Relaxed structures: Mo5CuAl2

In Mo5CuAl2, every Cu atom was replaced by Rh, Ir or Pt. Each began in the structure of Mo5CuAl2, and the atoms and the lattice relaxed within its symmetry.

Mo5CuAl2 (P-4m2), relaxed in r2SCAN+SOC:
{"group": "P-4m2", "cell": {"a": 4.877, "c": 5.022}, "sites": [["Al", "2g", 0, 0.5, 0.232], ["Cu", "1a", 0, 0, 0], ["Mo", "1d", 0, 0, 0.5], ["Mo", "4k", 0.2478, 0.5, 0.7355]]}

Mo5RhAl2 (P-4m2), relaxed in r2SCAN+SOC:
{"group": "P-4m2", "cell": {"a": 4.904, "c": 4.989}, "sites": [["Al", "2g", 0, 0.5, 0.2348], ["Mo", "1d", 0, 0, 0.5], ["Mo", "4k", 0.2486, 0.5, 0.739], ["Rh", "1a", 0, 0, 0]]}

Mo5IrAl2 (P-4m2), relaxed in PBEsol:
{"group": "P-4m2", "cell": {"a": 4.882, "c": 4.969}, "sites": [["Al", "2g", 0, 0.5, 0.239], ["Ir", "1a", 0, 0, 0], ["Mo", "1d", 0, 0, 0.5], ["Mo", "4k", 0.2494, 0.5, 0.742]]}

Mo5IrAl2 (P-4m2), relaxed in r2SCAN+SOC:
{"group": "P-4m2", "cell": {"a": 4.907, "c": 4.993}, "sites": [["Al", "2g", 0, 0.5, 0.2382], ["Ir", "1a", 0, 0, 0], ["Mo", "1d", 0, 0, 0.5], ["Mo", "4k", 0.2493, 0.5, 0.7417]]}

Mo5PtAl2 (P-4m2), relaxed in PBEsol:
{"group": "P-4m2", "cell": {"a": 4.861, "c": 5.082}, "sites": [["Al", "2g", 0, 0.5, 0.2347], ["Mo", "1d", 0, 0, 0.5], ["Mo", "4k", 0.2488, 0.5, 0.7354], ["Pt", "1a", 0, 0, 0]]}

Mo5PtAl2 (P-4m2), relaxed in r2SCAN+SOC:
{"group": "P-4m2", "cell": {"a": 4.885, "c": 5.105}, "sites": [["Al", "2g", 0, 0.5, 0.2339], ["Mo", "1d", 0, 0, 0.5], ["Mo", "4k", 0.2491, 0.5, 0.735], ["Pt", "1a", 0, 0, 0]]}

Mo5PtAl2 (P-4m2), held on the lattice of Mo5CuAl2, relaxed in r2SCAN:
{"group": "P-4m2", "cell": {"a": 4.876, "c": 5.022}, "sites": [["Al", "2g", 0, 0.5, 0.2349], ["Mo", "1d", 0, 0, 0.5], ["Mo", "4k", 0.2491, 0.5, 0.7363], ["Pt", "1a", 0, 0, 0]]}

Mo5PtAl2 (P-4m2), held on the lattice of Mo5CuAl2, relaxed in PBEsol:
{"group": "P-4m2", "cell": {"a": 4.855, "c": 4.989}, "sites": [["Al", "2g", 0, 0.5, 0.2363], ["Mo", "1d", 0, 0, 0.5], ["Mo", "4k", 0.2489, 0.5, 0.7371], ["Pt", "1a", 0, 0, 0]]}

Mo5PtAl2 (P-4m2), held on the lattice of Mo5CuAl2, relaxed in r2SCAN+SOC:
{"group": "P-4m2", "cell": {"a": 4.877, "c": 5.021}, "sites": [["Al", "2g", 0, 0.5, 0.2354], ["Mo", "1d", 0, 0, 0.5], ["Mo", "4k", 0.2491, 0.5, 0.7367], ["Pt", "1a", 0, 0, 0]]}
